Monoclinic FeCo3Pd2 from first principles

FeCo3Pd2 was built from FeCo3Ni2 (P2/m; itself made from Co by substitution) by replacing Ni by Pd.

Method
Our DFT code relaxed the cell in PBEsol, with our DFT code's soft PAW datasets, plane waves to 420 eV, Gaussian smearing of 0.1 eV. A copy was also relaxed with the machine-learned potential PET-OMat-S and r2SCAN (our DFT code).

Computing times, on virtual CPUs of a shared AMD EPYC server
Method | k-points | One run
PBEsol (our DFT code) | 9×15×6 | 2.4 min on 1 CPU
r2SCAN (our DFT code) | 9×15×6 | 56 s on 2 CPUs
mTASK (VASP) | 9×15×6 | not given
HISS (our DFT code) | 7×12×5 | 90 s on 8 CPUs
PET-OMat-S | n/a | under 1 s on 1 CPU
PBEsol+DMFT (w2dynamics) | 14×8×6 | not given
One run is the wall time to compute the 6-atom cell from scratch, at fixed geometry with those k-points, plus any analysis of its bands, orbitals and charges, which differs between methods. DMFT's k-points and times are for primitive cells, which can have fewer atoms, and one run covers its bands and all the iterations of its loop.

The density of states is a broadened average over interpolated bands, and can be 20% or more from the value at the Fermi level itself. Bulk FeCo3Pd2 was computed with parallel spins. At its relaxed geometry under PBEsol, the lower of two antiparallel starts ends about 20 meV per magnetic atom higher, and no other order was tried.

Structure
data_FeCo3Pd2
_symmetry_space_group_name_H-M 'P2/m'
_symmetry_Int_Tables_number 10
_cell_length_a 4.425
_cell_length_b 2.621
_cell_length_c 6.297
_cell_angle_alpha 90
_cell_angle_beta 93.53
_cell_angle_gamma 90
loop_
_atom_site_label
_atom_site_fract_x
_atom_site_fract_y
_atom_site_fract_z
Fe1 0 0 0
Co1 0.19 0.5 0.3034
Co2 0.5 0.5 0
Pd1 0.3045 0 0.66

Properties
Property | PBEsol | PET-OMat-S | r2SCAN
Formation energy (eV/atom) | 0.070 | 0.045 | −0.009
Spin moment per atom (μB) | 1.43 | n/a | 1.58
Volume per atom (Å³) | 12.15 | 12.69 | 12.64
Bulk modulus (GPa) | 211 | 149 | n/a
Density of states at E_F (states/eV per atom) | 1.04 | n/a | 0.71
Shear modulus (GPa) | 74 | 51 | n/a

It has no band gap in PBEsol, and the states at the Fermi level are mainly Co d. The hybrid HSE06 in our DFT code has no result, as it relaxes the parent to another structure. Dynamical mean-field theory (PBEsol+DMFT in w2dynamics; U = 7.3 eV and J = 0.88 eV on Co d; U = 6.6 eV and J = 0.82 eV on Fe d; U = 5.1 eV and J = 0.7 eV on Pd d) describes the paramagnet at 600 K. Such results depend on U and J. The paramagnet is a bad metal, in which d electrons of Fe scatter too strongly to form quasiparticles, so it has no mass enhancement. It has unscreened d moments of up to 2.4 μB.

Stability
At 0 K, PBEsol finds no imaginary vibration at the zone centre. In PBEsol it is unstable against its elements.